Relaxed structures from a DFT study of interstitial P in BN (F-43m)

They can include metastable forms and reference structures, such as a clean host or a free molecule. Learned potentials proposed many of the starting structures, and made any amorphous part.

A periodic cell (B64N64P, charge +2, net moment 1 μB), relaxed in HSE06:
129
Lattice="-7.2194 0 7.2194 0 7.2194 7.2194 -7.2194 7.2194 0" pbc="T T T"
B -3.615 1.845 1.829
B -0.006 1.81 1.814
B -5.406 3.63 1.813
B -5.396 7.203 1.816
B -7.199 5.396 1.92
B -9.07 7.317 1.977
N -2.698 2.729 2.716
N -4.503 4.529 2.708
N -6.296 6.323 2.739
N -8.113 8.169 2.763
B -5.395 1.836 3.61
B -7.202 3.619 3.63
B -3.603 3.625 3.606
B -5.395 5.42 3.63
B -7.202 7.235 3.647
B -10.829 7.251 3.644
B -9.014 9.051 3.633
B -9.02 5.428 3.653
N -4.496 2.73 4.517
N -6.3 4.524 4.526
N -2.691 4.522 4.503
N -8.109 6.331 4.53
N -4.492 6.321 4.521
N -9.914 8.148 4.53
N -6.291 8.127 4.525
N -8.098 9.917 4.489
B -7.182 1.868 5.386
B -9.009 3.627 5.425
B -5.399 3.623 5.421
B -1.779 3.577 5.355
B -10.803 5.426 5.422
B -7.204 5.427 5.43
B -3.626 5.391 5.403
B -9.01 7.238 5.43
B -5.397 7.224 5.429
B -12.551 7.257 5.379
B -7.198 9.026 5.418
B -10.808 9.052 5.422
N -7.982 11.64 6.113
N -6.302 2.72 6.319
N -8.106 4.522 6.324
N -4.497 4.521 6.327
N -9.91 6.329 6.322
N -6.298 6.329 6.327
N -2.72 6.325 6.308
N -11.705 8.141 6.316
N -8.104 8.139 6.322
N -4.488 8.129 6.331
N -6.284 9.929 6.314
N -9.9 9.956 6.319
B -1.302 5.715 6.363
P -0.163 7.011 7.097
B -5.403 1.806 7.207
B -9.046 1.87 7.248
B -10.812 3.621 7.229
B -7.205 3.626 7.225
B -12.557 5.392 7.227
B -9.007 5.428 7.226
B -5.406 5.428 7.229
B -10.803 7.232 7.223
B -7.204 7.236 7.225
B -9.007 9.043 7.22
B -5.4 9.039 7.229
B -10.828 10.828 7.223
B -7.185 10.833 7.201
B -3.626 7.27 7.276
B -9.255 12.805 7.713
N -8.112 2.719 8.126
N -9.91 4.523 8.124
N -6.3 4.521 8.123
N -11.71 6.32 8.122
N -8.104 6.331 8.122
N -4.505 6.336 8.143
N -13.552 8.084 8.106
N -9.908 8.136 8.12
N -6.304 8.144 8.124
N -11.727 9.919 8.117
N -8.112 9.963 8.112
N -4.507 9.951 8.128
N -6.328 11.774 8.114
N -2.701 8.154 8.156
N -9.987 11.709 8.222
N -8.21 13.585 8.444
B -9.015 3.626 9.03
B -10.809 5.422 9.027
B -7.202 5.428 9.019
B -9.005 7.233 9.018
B -5.409 7.25 9.034
B -10.816 9.023 9.021
B -7.201 9.052 9.02
B -12.625 10.826 9.019
B -9.01 10.818 9.064
B -10.876 12.651 9.102
N -8.101 4.518 9.918
N -9.909 6.326 9.919
N -6.294 6.334 9.919
N -11.723 8.118 9.918
N -8.101 8.144 9.916
N -4.504 8.149 9.938
N -13.519 9.912 9.906
N -9.914 9.924 9.935
N -6.305 9.952 9.929
N -11.729 11.73 9.939
N -8.116 11.725 9.97
N -9.953 13.565 9.995
B -9.012 5.417 10.798
B -10.822 7.216 10.816
B -7.181 7.254 10.797
B -12.618 9.018 10.828
B -9.004 9.04 10.817
B -14.415 10.812 10.795
B -10.812 10.83 10.84
B -12.596 12.644 10.806
N -8.084 6.331 11.678
N -9.925 8.134 11.706
N -6.294 8.145 11.729
N -11.707 9.919 11.729
N -8.108 9.944 11.73
N -13.458 11.704 11.653
N -9.915 11.736 11.745
N -11.703 13.551 11.725
B -14.285 12.578 12.49
B -9.015 7.299 12.552
B -10.818 9.034 12.64
B -12.592 10.814 12.625
N -13.377 13.487 13.443
N -8.166 8.228 13.474
N -9.921 9.942 13.542
N -11.7 11.723 13.534

A periodic cell (B64N64P, charge +1), relaxed in HSE06:
129
Lattice="-7.2194 0 7.2194 0 7.2194 7.2194 -7.2194 7.2194 0" pbc="T T T"
B -3.597 1.82 1.809
B -0.005 1.811 1.809
B -5.398 3.62 1.808
B -5.404 7.212 1.81
B -7.144 5.385 1.987
B -9.051 7.293 1.987
N -2.693 2.719 2.701
N -4.498 4.524 2.7
N -6.262 6.323 2.769
N -8.112 8.174 2.769
B -5.389 1.827 3.608
B -3.594 3.623 3.595
B -5.38 5.424 3.632
B -9.011 9.056 3.632
B -7.187 3.604 3.651
B -9.015 5.422 3.668
B -10.831 7.249 3.651
B -7.195 7.24 3.651
N -4.489 2.727 4.514
N -6.285 4.521 4.535
N -2.693 4.523 4.474
N -8.104 6.332 4.535
N -4.508 6.331 4.488
N -6.296 8.139 4.523
N -9.915 8.151 4.534
N -8.104 9.928 4.488
B -5.359 0.032 5.389
B -7.185 1.856 5.39
B -9.008 3.622 5.425
B -5.379 3.627 5.427
B -1.778 3.605 5.356
B -10.813 5.428 5.425
B -7.194 5.427 5.432
B -3.611 5.437 5.356
B -9.01 7.242 5.432
B -5.395 7.232 5.415
B -7.204 9.04 5.415
B -10.809 9.056 5.428
N -2.753 6.419 6.11
N -8.014 11.681 6.107
N -6.295 2.721 6.318
N -8.103 4.523 6.321
N -4.47 4.537 6.323
N -9.912 6.332 6.322
N -6.291 6.332 6.322
N -11.715 8.141 6.318
N -8.104 8.145 6.322
N -4.493 8.14 6.312
N -6.295 9.942 6.311
N -9.898 9.966 6.323
B -1.513 5.699 6.549
P -0.24 6.977 7.101
B -5.413 1.804 7.214
B -9.037 1.854 7.226
B -10.815 3.62 7.222
B -7.2 3.624 7.22
B -12.581 5.399 7.224
B -9.006 5.429 7.221
B -5.384 5.428 7.22
B -10.812 7.235 7.22
B -7.198 7.237 7.219
B -3.583 7.228 7.188
B -5.396 9.04 7.214
B -9.008 9.051 7.22
B -10.81 10.846 7.236
B -7.207 10.852 7.187
B -9.037 12.618 7.945
N -8.111 2.717 8.116
N -9.912 4.524 8.116
N -6.294 4.524 8.115
N -11.719 6.324 8.116
N -8.102 6.334 8.114
N -4.474 6.324 8.121
N -13.564 8.09 8.11
N -9.912 8.141 8.114
N -6.294 8.142 8.114
N -2.673 8.115 8.128
N -11.728 9.928 8.117
N -4.497 9.939 8.12
N -8.112 9.962 8.119
N -6.321 11.765 8.127
N -9.986 11.671 8.323
N -8.118 13.539 8.58
B -9.012 3.623 9.019
B -5.407 3.614 9.019
B -10.812 5.424 9.019
B -7.197 5.43 9.01
B -9.006 7.239 9.01
B -5.388 7.242 9.015
B -10.822 9.029 9.019
B -7.194 9.048 9.015
B -9.005 10.783 9.116
B -10.872 12.65 9.117
N -8.102 4.521 9.903
N -9.914 6.334 9.903
N -6.286 6.337 9.903
N -11.732 8.131 9.905
N -8.099 8.149 9.903
N -4.492 8.14 9.93
N -13.524 9.922 9.905
N -9.918 9.914 9.95
N -6.295 9.943 9.93
N -11.741 11.737 9.95
N -8.094 11.702 10.011
N -9.953 13.562 10.011
B -7.2 3.606 10.795
B -9.008 5.428 10.788
B -5.394 5.427 10.813
B -10.829 7.235 10.796
B -7.189 7.247 10.787
B -12.624 9.03 10.822
B -9.008 9.042 10.812
B -10.822 10.834 10.844
N -8.088 6.347 11.649
N -6.293 8.142 11.723
N -9.932 8.173 11.66
N -11.721 9.933 11.727
N -8.102 9.939 11.734
N -13.482 11.723 11.659
N -11.716 13.553 11.734
N -9.919 11.737 11.751
B -7.145 5.373 12.496
B -9.062 7.29 12.497
B -10.822 9.041 12.62
B -12.613 10.832 12.62
N -8.17 8.228 13.452
N -9.924 9.943 13.535
N -11.711 11.73 13.535
N -13.427 13.487 13.452

A periodic cell (B64N64P, charge -1), relaxed in HSE06:
129
Lattice="-7.2194 0 7.2194 0 7.2194 7.2194 -7.2194 7.2194 0" pbc="T T T"
B -7.206 7.207 0.013
N -2.2 2.487 0.711
B -3.345 1.921 1.644
B -5.367 3.592 1.797
B -7.194 5.394 1.799
B -7.092 8.882 1.935
B -1.831 3.894 2.09
N -4.498 4.517 2.716
N -6.309 6.304 2.705
N -8.13 8.078 2.728
N -2.686 2.791 2.84
B -3.605 0.01 3.604
B -5.37 1.788 3.598
B -7.193 3.597 3.595
B -5.408 5.404 3.606
B -7.231 7.194 3.617
B -9.013 9.044 3.64
B -5.409 9.024 3.618
B -3.608 3.621 3.659
N -4.497 2.708 4.522
N -6.308 4.506 4.503
N -2.697 4.532 4.545
N -8.121 6.309 4.506
N -4.514 6.306 4.506
N -9.909 8.124 4.524
N -6.323 8.11 4.505
N -8.093 9.935 4.536
B -7.207 1.809 5.409
B -5.387 3.6 5.396
B -10.818 5.405 5.428
B -7.23 5.418 5.394
B -3.607 5.4 5.414
B -12.615 7.219 5.423
B -9.014 7.22 5.419
B -5.429 7.203 5.405
B -1.802 7.206 5.409
B -10.813 9.024 5.418
B -7.197 9.025 5.426
B -9.007 10.835 5.431
N -6.271 2.714 6.279
N -8.13 4.532 6.273
N -4.508 4.503 6.317
N -9.909 6.326 6.322
N -6.323 6.305 6.31
N -2.711 6.27 6.29
N -11.713 8.124 6.323
N -8.104 8.123 6.322
N -4.537 8.084 6.285
N -9.911 9.925 6.325
N -6.29 9.922 6.323
N -8.098 11.726 6.325
B -2.116 8.751 6.952
B -7.099 3.732 7.078
B -12.592 5.397 7.218
B -9.011 5.441 7.243
B -5.411 5.413 7.227
B -3.679 7.09 7.192
B -10.813 7.218 7.225
B -7.196 7.224 7.228
B -12.616 9.02 7.221
B -9.005 9.023 7.225
B -5.379 9.015 7.221
B -10.82 10.826 7.22
B -7.187 10.822 7.225
B -9.013 12.615 7.215
B -10.637 3.499 7.288
N -2.798 7.83 8.045
N -6.277 4.551 8.132
N -11.717 6.323 8.129
N -8.093 6.335 8.136
N -4.546 6.266 8.12
N -13.489 8.08 8.133
N -9.911 8.124 8.126
N -6.29 8.122 8.124
N -11.723 9.925 8.125
N -8.1 9.922 8.123
N -4.48 9.917 8.108
N -9.918 11.72 8.121
N -6.284 11.718 8.122
N -8.097 13.504 8.116
N -9.908 4.642 8.199
P -8.003 2.889 8.31
B -10.826 5.457 9.043
B -12.608 7.196 9.022
B -9.006 7.229 9.037
B -5.376 7.236 9.048
B -10.82 9.018 9.028
B -7.186 9.022 9.025
B -12.613 10.833 9.036
B -9.008 10.822 9.024
B -10.831 12.621 9.026
B -9.042 14.37 8.993
B -7.19 5.468 9.069
N -6.288 6.34 9.95
N -11.726 8.116 9.924
N -8.098 8.124 9.927
N -9.917 9.921 9.921
N -6.284 9.919 9.919
N -11.723 11.729 9.931
N -8.105 11.72 9.919
N -9.923 13.509 9.929
N -9.916 6.345 9.952
N -4.491 8.103 9.951
N -13.491 9.93 9.975
N -8.075 4.673 10.092
B -10.826 7.212 10.823
B -9.011 9.013 10.818
B -10.83 10.825 10.823
B -9.023 12.624 10.822
B -9.007 5.494 10.917
B -7.193 7.238 10.851
B -14.409 10.865 10.89
B -12.61 12.647 10.851
N -9.93 8.092 11.693
N -6.299 8.128 11.744
N -11.763 9.919 11.689
N -8.097 9.916 11.704
N -9.921 11.73 11.708
N -11.708 13.537 11.745
N -8.101 6.357 11.779
N -13.505 11.747 11.764
B -10.893 8.992 12.517
B -9.038 10.794 12.569
B -12.597 10.838 12.658
B -14.412 12.646 12.662
N -10.015 9.855 13.257
N -8.112 8.111 13.53
N -11.696 11.737 13.536
N -13.515 13.539 13.55

A periodic cell (B64N64P, net moment 1 μB), relaxed in HSE06:
129
Lattice="-7.2194 0 7.2194 0 7.2194 7.2194 -7.2194 7.2194 0" pbc="T T T"
B -3.593 1.815 1.804
B -5.4 3.624 1.804
B -5.41 7.214 1.812
B -7.222 9.027 1.814
B -7.154 5.396 1.973
B -9.042 7.285 1.976
N -2.693 2.719 2.698
N -4.497 4.524 2.699
N -6.254 6.322 2.779
N -8.115 8.181 2.779
B -5.391 1.826 3.606
B -7.192 3.611 3.65
B -3.594 3.622 3.593
B -5.379 5.426 3.635
B -10.826 7.244 3.649
B -9.01 9.056 3.635
B -9.011 5.423 3.667
B -7.193 7.242 3.651
N -4.491 2.726 4.512
N -6.284 4.52 4.537
N -2.694 4.523 4.463
N -8.1 6.335 4.54
N -4.506 6.332 4.488
N -6.295 8.14 4.526
N -9.916 8.151 4.537
N -8.104 9.927 4.486
B -1.778 3.609 5.347
B -5.364 0.029 5.394
B -3.588 1.841 5.429
B -7.188 1.852 5.394
B -9.009 3.621 5.424
B -5.377 3.628 5.43
B -10.814 5.427 5.425
B -7.191 5.428 5.432
B -3.606 5.438 5.352
B -9.007 7.245 5.432
B -5.39 7.234 5.417
B -7.201 9.046 5.417
N -2.746 6.412 6.086
N -8.02 11.687 6.074
N -6.296 2.72 6.32
N -8.104 4.524 6.322
N -4.47 4.538 6.322
N -9.912 6.333 6.322
N -6.29 6.333 6.322
N -11.714 8.14 6.319
N -8.102 8.146 6.322
N -4.486 8.136 6.313
N -6.298 9.948 6.314
N -9.897 9.967 6.322
B -1.523 5.685 6.57
P -0.256 6.955 7.119
B -9.033 1.847 7.226
B -10.817 3.62 7.219
B -7.198 3.624 7.222
B -12.588 5.403 7.228
B -9.007 5.43 7.222
B -5.38 5.428 7.221
B -10.812 7.238 7.223
B -7.195 7.24 7.219
B -3.557 7.203 7.192
B -12.63 9.023 7.221
B -5.394 9.041 7.209
B -9.006 9.056 7.221
B -7.236 10.882 7.192
B -10.805 10.851 7.253
B -9.01 12.593 7.972
N -8.109 2.717 8.117
N -9.912 4.523 8.115
N -6.293 4.523 8.117
N -11.718 6.327 8.118
N -8.101 6.335 8.113
N -4.472 6.32 8.115
N -13.558 8.099 8.114
N -9.913 8.143 8.116
N -6.292 8.144 8.112
N -2.669 8.118 8.126
N -11.73 9.925 8.124
N -4.496 9.94 8.118
N -8.116 9.962 8.116
N -6.317 11.767 8.126
N -10.017 11.644 8.333
N -8.095 13.567 8.589
B -9.009 3.621 9.018
B -10.814 5.426 9.018
B -7.194 5.431 9.01
B -9.006 7.242 9.01
B -5.382 7.237 9.009
B -10.82 9.032 9.027
B -7.199 9.053 9.009
B -12.621 10.835 9.027
B -9.018 10.802 9.091
B -10.856 12.635 9.093
N -8.1 4.52 9.901
N -9.915 6.335 9.902
N -6.284 6.337 9.901
N -11.733 8.129 9.908
N -4.492 8.139 9.927
N -8.099 8.152 9.902
N -13.524 9.923 9.909
N -6.297 9.944 9.927
N -9.916 9.912 9.958
N -11.742 11.74 9.959
N -8.093 11.709 10.018
N -9.947 13.56 10.017
B -7.197 3.606 10.799
B -9.005 5.43 10.785
B -5.39 5.425 10.814
B -10.829 7.238 10.799
B -7.19 7.247 10.783
B -12.623 9.031 10.826
B -9.011 9.045 10.815
B -10.82 10.833 10.847
N -8.086 6.35 11.641
N -6.295 8.141 11.723
N -9.929 8.173 11.661
N -11.722 9.933 11.73
N -8.101 9.939 11.737
N -13.479 11.725 11.658
N -11.715 13.554 11.737
N -9.917 11.739 11.754
B -7.154 5.372 12.489
B -9.062 7.28 12.494
B -10.821 9.039 12.622
B -12.616 10.833 12.623
N -8.164 8.219 13.458
N -9.922 9.943 13.537
N -11.713 11.734 13.537
N -13.433 13.488 13.455

A periodic cell (B64N64P, charge -3), relaxed in HSE06:
129
Lattice="-7.2194 0 7.2194 0 7.2194 7.2194 -7.2194 7.2194 0" pbc="T T T"
B -3.576 3.577 0.135
B -5.356 5.417 0.095
B -7.217 7.226 0.055
B -5.419 3.614 1.816
B -1.815 3.606 1.808
B -7.23 5.409 1.82
B -5.406 7.228 1.829
B -7.234 8.979 1.782
N -2.719 2.702 2.707
N -4.507 4.519 2.725
N -6.323 6.316 2.725
N -8.147 8.094 2.705
B -0.16 3.449 3.465
B -3.615 0.145 3.612
B -5.432 1.827 3.609
B -1.821 1.798 3.62
B -7.236 3.615 3.623
B -3.6 3.613 3.619
B -5.415 5.418 3.62
B -7.241 7.21 3.618
B -5.428 9.005 3.595
N -4.511 2.723 4.521
N -6.324 4.518 4.523
N -2.692 4.517 4.519
N -8.142 6.315 4.528
N -4.509 6.319 4.52
N -6.332 8.11 4.511
N -9.888 8.185 4.518
N -8.176 9.874 4.492
B -5.418 3.612 5.424
B -7.237 5.415 5.427
B -3.592 5.415 5.419
B -9.048 7.232 5.428
B -5.421 7.226 5.417
B -7.233 9.033 5.411
B -3.625 9.037 5.418
B -10.811 9.055 5.442
B -8.992 10.844 5.432
B -5.42 0.236 5.484
B -10.691 5.19 5.718
N -6.328 2.72 6.327
N -8.128 4.511 6.328
N -4.51 4.515 6.318
N -6.324 6.321 6.317
N -2.693 6.311 6.313
N -8.129 8.128 6.323
N -4.519 8.125 6.315
N -9.916 9.946 6.329
N -6.337 9.942 6.289
N -8.122 11.702 6.345
N -9.9 6.34 6.368
N -11.716 8.229 6.402
B -7.237 3.604 7.218
B -9.025 5.425 7.25
B -5.423 5.412 7.218
B -10.827 7.241 7.248
B -7.228 7.234 7.223
B -3.607 7.215 7.218
B -9.016 9.038 7.233
B -1.813 9.003 7.218
B -5.422 9.059 7.202
B -10.819 10.831 7.228
B -7.215 10.853 7.199
B -8.991 12.608 7.207
B -12.632 9.047 7.255
N -8.136 2.685 8.113
N -6.335 4.499 8.094
N -8.125 6.326 8.118
N -4.519 6.315 8.109
N -13.542 8.124 8.145
N -9.913 8.135 8.141
N -6.323 8.138 8.108
N -2.717 8.106 8.127
N -11.73 9.913 8.112
N -8.116 9.93 8.135
N -9.926 11.732 8.125
N -8.138 13.528 8.148
N -9.873 4.503 8.195
N -11.705 6.356 8.196
N -4.518 9.904 8.162
N -6.321 11.738 8.158
B -5.428 3.551 8.966
B -7.248 5.413 8.994
B -3.635 5.393 9.022
B -9.013 7.229 9.039
B -5.419 7.223 9.016
B -10.823 9.024 9.034
B -7.222 9.036 9.026
B -3.633 9.029 9.019
B -9.027 10.829 9.031
B -9.057 14.406 9.045
B -10.799 5.424 9.059
N -6.353 6.307 9.85
N -13.573 9.838 9.849
N -11.748 11.629 9.79
N -8.174 4.484 9.872
N -11.726 8.117 9.935
N -8.112 8.132 9.926
N -4.525 8.184 9.871
N -9.923 9.92 9.93
N -6.33 9.949 9.936
N -8.14 11.734 9.947
N -9.904 6.326 9.954
N -9.977 13.522 9.962
B -5.675 5.102 10.538
B -8.983 5.409 10.843
B -10.814 7.224 10.843
B -7.197 7.214 10.839
B -9.021 9.022 10.834
B -10.856 10.815 10.834
B -9.067 12.623 10.87
N -13.776 11.454 11.432
N -8.065 6.323 11.713
N -9.916 8.118 11.739
N -6.382 8.213 11.749
N -11.748 9.888 11.689
N -8.132 9.93 11.744
N -11.744 14.155 11.748
N -9.895 11.666 11.771
P -12.191 12.65 12.055
B -12.81 10.827 12.389
B -14.039 12.71 12.468
B -8.98 7.196 12.633
B -7.252 9.047 12.642
B -9.027 10.803 12.651
N -8.123 8.116 13.551
N -9.924 9.9 13.56
N -13.503 13.646 13.676
N -11.562 11.726 13.908

A periodic cell (B64N64P, net moment 1 μB), relaxed in HSE06:
129
Lattice="-7.2194 0 7.2194 0 7.2194 7.2194 -7.2194 7.2194 0" pbc="T T T"
B -3.592 1.802 1.807
B -5.398 3.605 1.821
B -7.196 5.413 1.809
B -9.001 7.217 1.797
N -2.693 2.706 2.706
N -4.504 4.509 2.702
N -6.301 6.326 2.705
N -8.103 8.124 2.702
B -7.204 3.608 3.603
B -3.631 3.602 3.594
B -8.995 5.417 3.601
B -5.408 5.415 3.605
B -10.787 7.229 3.599
B -7.201 7.224 3.606
B -9.003 9.03 3.608
N -4.517 2.696 4.503
N -6.307 4.512 4.507
N -2.771 4.503 4.475
N -8.1 6.321 4.507
N -4.52 6.325 4.503
N -9.9 8.128 4.505
N -6.303 8.126 4.503
N -8.11 9.945 4.523
B -7.204 1.798 5.413
B -8.995 3.604 5.416
B -5.411 3.604 5.411
B -1.937 3.554 5.408
B -10.765 5.417 5.413
B -7.203 5.417 5.413
B -3.646 5.419 5.409
B -0.897 5.53 5.432
B -8.995 7.229 5.412
B -5.409 7.226 5.415
B -12.521 7.281 5.414
B -10.821 9.021 5.413
B -7.2 9.024 5.415
P -6.607 12.329 5.755
N -6.305 2.702 6.316
N -8.1 4.511 6.317
N -4.521 4.51 6.318
N -9.889 6.324 6.319
N -6.307 6.321 6.316
N -2.777 6.349 6.324
N -8.102 8.129 6.314
N -4.505 8.128 6.319
N -11.674 8.153 6.316
N -9.976 9.882 6.312
N -6.255 9.883 6.287
N -8.529 11.659 6.362
B -7.093 10.973 7.077
B -8.999 1.796 7.224
B -10.774 3.591 7.239
B -7.203 3.607 7.223
B -3.623 3.603 7.227
B -8.995 5.414 7.226
B -5.411 5.419 7.225
B -14.411 7.221 7.22
B -10.777 7.24 7.228
B -7.205 7.227 7.222
B -3.631 7.234 7.228
B -12.614 9.029 7.221
B -9.001 9.045 7.22
B -5.4 9.013 7.226
B -12.473 5.441 7.339
B -1.926 5.41 7.266
N -8.1 2.703 8.125
N -9.892 4.507 8.133
N -6.306 4.512 8.126
N -8.103 6.321 8.125
N -4.517 6.324 8.132
N -13.517 8.128 8.129
N -9.898 8.135 8.12
N -6.307 8.125 8.125
N -2.692 8.119 8.12
N -11.728 9.924 8.126
N -8.108 9.943 8.105
N -4.489 9.923 8.124
N -8.105 13.517 8.102
N -11.642 6.337 8.171
N -9.974 11.733 8.165
N -6.249 11.76 8.172
B -9 3.604 9.033
B -10.801 5.415 9.036
B -7.205 5.416 9.032
B -12.609 7.228 9.036
B -9.012 7.23 9.018
B -5.412 7.225 9.032
B -14.417 9.022 9.026
B -10.808 9.03 9.022
B -7.221 9.047 9.003
B -12.616 10.83 9.022
B -9 10.829 9.007
B -10.822 12.636 9.03
N -8.106 4.523 9.939
N -9.951 6.323 9.891
N -6.306 6.308 9.943
N -11.72 8.13 9.921
N -8.109 8.134 9.914
N -4.496 8.12 9.926
N -13.519 9.922 9.922
N -9.9 9.93 9.916
N -6.306 9.922 9.924
N -11.683 11.734 9.901
N -8.101 11.733 9.919
N -9.9 13.541 9.918
B -9.097 5.428 10.764
B -10.835 7.229 10.822
B -7.238 7.22 10.825
B -12.61 9.016 10.824
B -9.012 9.032 10.821
B -5.412 9.015 10.824
B -14.417 10.823 10.822
B -10.78 10.824 10.813
B -12.535 12.638 10.774
N -8.348 6.44 11.586
N -13.277 11.617 11.6
N -6.305 8.101 11.741
N -9.951 8.158 11.726
N -11.652 9.885 11.713
N -8.103 9.922 11.727
N -9.889 11.729 11.724
N -11.671 13.546 11.721
B -9.09 7.279 12.619
B -10.803 9.016 12.635
B -12.488 10.718 12.611
N -8.103 8.109 13.521
N -9.893 9.915 13.54
N -11.637 11.719 13.549
N -13.234 13.683 13.664

A periodic cell (B64N64P, charge +3), relaxed in DD-RSH-CAM:
129
Lattice="-7.2194 0 7.2194 0 7.2194 7.2194 -7.2194 7.2194 0" pbc="T T T"
B -3.605 1.83 1.832
B -0.013 1.812 1.813
B -5.388 3.611 1.832
B -5.404 7.203 1.815
B -7.178 5.38 1.905
B -9.054 7.259 1.905
N -2.695 2.72 2.72
N -4.497 4.521 2.719
N -6.3 6.32 2.731
N -8.115 8.136 2.731
B -5.387 1.829 3.614
B -7.197 3.625 3.626
B -3.607 3.609 3.612
B -9.012 5.425 3.642
B -5.399 5.417 3.629
B -1.823 5.395 3.577
B -10.811 7.238 3.627
B -7.207 7.228 3.639
B -9.018 9.036 3.628
B -5.412 9.023 3.613
N -4.497 2.719 4.521
N -6.301 4.525 4.525
N -2.704 4.512 4.512
N -8.108 6.327 4.526
N -4.5 6.326 4.521
N -9.911 8.136 4.525
N -6.303 8.132 4.526
N -8.108 9.934 4.519
B -7.178 1.904 5.383
B -9.012 3.64 5.426
B -5.399 3.627 5.42
B -1.82 3.575 5.394
B -10.795 5.424 5.426
B -7.205 5.429 5.43
B -3.641 5.393 5.397
B -9.007 7.231 5.43
B -5.408 7.227 5.43
B -12.532 7.257 5.382
B -10.809 9.036 5.42
B -7.208 9.026 5.43
B -1.261 5.954 5.957
N -6.3 2.732 6.32
N -8.108 4.527 6.327
N -4.501 4.52 6.326
N -9.908 6.327 6.328
N -6.301 6.33 6.329
N -2.704 6.302 6.31
N -11.705 8.136 6.32
N -8.106 8.134 6.33
N -4.493 8.134 6.331
N -9.914 9.935 6.326
N -6.302 9.942 6.331
N -8.124 11.73 6.3
P -0.159 7.058 7.058
B -5.404 1.813 7.205
B -10.811 3.624 7.241
B -7.207 3.638 7.23
B -9.007 5.428 7.233
B -5.409 5.429 7.229
B -10.798 7.228 7.23
B -7.205 7.23 7.232
B -9.007 9.028 7.228
B -5.401 9.035 7.246
B -10.842 10.813 7.221
B -9.055 1.902 7.26
B -12.532 5.38 7.26
B -3.623 7.27 7.273
B -7.166 10.814 7.271
B -9.084 12.586 7.458
N -8.116 2.731 8.136
N -9.911 4.525 8.135
N -6.303 4.527 8.132
N -11.705 6.32 8.136
N -8.106 6.33 8.134
N -4.494 6.332 8.134
N -13.562 8.091 8.091
N -9.909 8.132 8.131
N -6.301 8.135 8.135
N -2.689 8.14 8.14
N -11.735 9.919 8.122
N -8.104 9.942 8.133
N -4.497 9.939 8.137
N -6.296 11.748 8.14
N -9.955 11.7 8.171
N -8.176 13.482 8.298
B -9.018 3.627 9.038
B -5.412 3.612 9.024
B -10.809 5.418 9.038
B -7.209 5.429 9.029
B -9.007 7.228 9.029
B -5.401 7.243 9.038
B -10.823 9.023 9.024
B -7.193 9.035 9.037
B -9.007 10.812 9.063
B -10.844 12.648 9.065
N -8.11 4.521 9.935
N -9.916 6.326 9.934
N -6.303 6.331 9.943
N -11.736 8.122 9.919
N -8.104 8.133 9.942
N -4.497 8.137 9.939
N -13.533 9.918 9.918
N -9.919 9.933 9.931
N -6.299 9.938 9.939
N -11.723 11.736 9.931
N -8.109 11.725 9.958
N -9.93 13.547 9.958
B -10.842 7.22 10.815
B -7.167 7.268 10.817
B -9.007 9.064 10.812
B -14.435 10.813 10.814
B -10.816 10.839 10.84
B -12.593 12.647 10.813
N -8.134 6.308 11.732
N -6.296 8.14 11.747
N -9.956 8.173 11.699
N -11.723 9.932 11.735
N -8.109 9.959 11.724
N -13.482 11.699 11.698
N -9.914 11.741 11.741
N -11.696 13.546 11.724
B -9.075 7.456 12.574
B -10.844 9.063 12.65
B -14.199 12.568 12.585
B -12.591 10.81 12.65
N -8.174 8.298 13.478
N -9.93 9.958 13.546
N -11.696 11.723 13.546
N -13.357 13.479 13.48
